Crystal record: HfPb2SiO8 (I-4m2)

This crystal was derived from HfSn2SiO8 (I-4m2; itself made from HfSiO4 by substitution) by replacing Sn by Pb.

Our DFT code relaxed the cell in PBEsol, with our DFT code's soft PAW datasets, plane waves to 420 eV, Gaussian smearing of 0.02 eV. That geometry also served for the hybrid HSE06 (VASP). A copy was also relaxed with the machine-learned potential PET-OMat-S and r2SCAN (our DFT code).

Computing times, on virtual CPUs of a shared AMD EPYC server
Method | k-points | One run
PBEsol (our DFT code) | 5×5×5 | 33 s on 1 CPU
r2SCAN (our DFT code) | 5×5×5 | 49 s on 1 CPU
rMGGAC (VASP) | 5×5×5 | not given
HSE06 (VASP) | 3×3×3 | not given
RS-DDH (our DFT code) | 3×3×3 | 64 s on 1 CPU
PET-OMat-S | n/a | under 1 s on 1 CPU
One run is the wall time to compute the 12-atom cell from scratch, at fixed geometry with those k-points, plus any analysis of its bands, orbitals and charges, which differs between methods. One run of RS-DDH (our DFT code) leaves out the run for its permittivity.

A machine-learned potential finds that this structure, once disturbed, distorts and gains at least 41 meV per atom. Spin-orbit coupling is left out of the properties listed below, though the crystal holds Pb.

Property | Method and value
Band gap (eV) | PBEsol gives 0.95, HSE06 gives 2.34, r2SCAN gives 1.41
Formation energy (eV/atom) | PBEsol gives −1.858, r2SCAN gives −1.990
Volume per atom (Å³) | PBEsol gives 12.89, PET-OMat-S gives 13.35, r2SCAN gives 12.85
Bulk modulus (GPa) | PET-OMat-S gives 135
Harmonic-mean electron mass (m_e) | PBEsol gives 0.220, r2SCAN gives 0.257
Harmonic-mean hole mass (m_e) | PBEsol gives 3.83
Highest TO phonon at Γ (cm⁻¹) | PBEsol gives 918, PET-OMat-S gives 897

In PBEsol the gap is nearly direct; the valence edge is mainly O p; the conduction edge is mainly Pb s and O p.

At 0 K, PBEsol finds almost no stiffness against one strain.

The crystal is tetragonal, I-4m2 (No. 119), with a = 6.895 Å, c = 6.507 Å. Its sites are O 8i (0, 0.202, 0.277), 8i (0.329, 0, 0.071); Si 2d (1/2, 0, 1/4); Pb 2b (0, 0, 1/2), 2a (0, 0, 0); Hf 2c (0, 1/2, 1/4). Hf has 8 O at 2.06 to 2.40 Å; Si has 4 O at 1.66 Å.